Relaxed structures: CdHg2Te3

The amount of Cl in CdHg2Te3 was varied, by putting it in place of one Te atom (2-fold site) in cells of 24 and 12 atoms. In each cell the atoms and the lattice relaxed.

Cl substituting for Te (2-fold site) in CdHg2Te3 (C2), 8.33% Cl, relaxed in PBE:
24
Lattice="7.9772 -4.7228 0.124 -7.9772 -4.7228 -0.124 0.7157 -4.7228 -10.5244" pbc="T T T"
Te 0.726 -12.001 -10.5
Hg 2.038 -10.317 -8.734
Hg -1.559 -8.194 -8.682
Hg 5.787 -7.901 -8.688
Hg 1.693 -5.472 -8.702
Te -5.398 -8.267 -7.069
Te -1.451 -10.702 -7.028
Te -1.472 -5.901 -6.976
Te 2.53 -8.31 -6.913
Cd 0.358 -7.392 -5.262
Cd -3.652 -5.146 -5.315
Cd 0.358 -3.023 -5.262
Cd 4.367 -5.146 -5.21
Te -1.814 -8.31 -3.611
Te -5.811 -5.979 -3.62
Te -1.863 -3.544 -3.579
Te 2.188 -5.901 -3.548
Hg 2.275 -8.194 -1.843
Hg -0.978 -5.472 -1.822
Hg 6.655 -5.594 -1.667
Hg 2.906 -3.178 -1.712
Cl -3.989 -4.422 -0.062
Te -0.01 -2.555 -0.024
Te 3.989 -4.935 0.062

Cl substituting for Te (2-fold site) in CdHg2Te3 (C2), 16.7% Cl, relaxed in PBE:
12
Lattice="0 4.9229 0 -7.8483 0 -0.1325 3.2334 2.4615 10.492" pbc="T T T"
Cl -3.924 0.316 -0.066
Te 0 2.362 0
Hg -6.85 4.111 1.725
Hg -2.362 1.237 1.928
Te -5.989 1.165 3.383
Te -2.206 3.631 3.511
Cd -0.308 2.055 5.136
Cd -4.307 4.516 5.224
Te -2.409 6.093 6.848
Te 1.374 3.626 6.977
Hg -2.253 3.698 8.431
Hg 2.235 6.573 8.634
